Lu2GeSiO7 (Cm)

Lu2GeSiO7 was modelled from Y2GeSiO7 (Cm; itself made from Y2Si2O7 by substitution) by replacing Y by Lu.

Structure relaxed by PBE in the program VASP. Also run on that structure: the hybrid HSE06@PBE (GPAW). Relaxed separately: the machine-learned potential MACE-MPA-0.

Computing times, on virtual CPUs of a shared server
Method | k-points | One run
PBE (VASP) | 5×5×6 | not given
SCAN (VASP) | 5×5×6 | not given
HSE06@PBE (GPAW) | 3×3×3 | 2.6 min on 4 CPUs
MACE-MPA-0 | n/a | under 1 s on 1 CPU
One run is the wall time to compute the 11-atom cell from scratch, at fixed geometry with those k-points, plus any analysis of its bands, orbitals and charges, which differs between methods.

PBE (VASP): With the Lu_3 pseudopotential, Lu's bonds to O and F come out up to about 1% shorter than in all-electron runs with the same functional, and volumes up to 4% smaller.

{"space_group": "Cm (No. 8)", "abc_angstrom": [6.82, 8.962, 4.876], "angles": [90, 102.46, 90], "sites": [["O", "4b", 0.2594, 0.3373, 0.7916], ["O", "4b", 0.2349, 0.1515, 0.217], ["O", "2a", 0.0107, 0, 0.5067], ["O", "2a", 0.6071, 0, 0.2639], ["O", "2a", 0.3963, 0, 0.7075], ["Si", "2a", 0.2256, 0, 0.4089], ["Ge", "2a", 0.7735, 0, 0.5933], ["Lu", "4b", 0.4991, 0.1916, 0.0013]]}

Lu has 6 O at 2.17 to 2.30 Å; Si has 4 O at 1.64 to 1.66 Å; Ge has 4 O at 1.76 Å.

At 0 K, MACE-MPA-0 finds no imaginary vibration in a supercell of 22 atoms.

Band gap (eV): PBE gives 4.35, HSE06@PBE gives 6.19
Formation energy (eV/atom): PBE gives −2.967, MACE-MPA-0 gives −3.134
Volume per atom (Å³): PBE gives 13.23, MACE-MPA-0 gives 13.22
Bulk modulus (GPa): MACE-MPA-0 gives 148
Harmonic-mean electron mass (m_e): PBE gives 0.436

In PBE the gap is direct; the valence edge is mainly O p; the conduction edge is mainly O s and Lu s.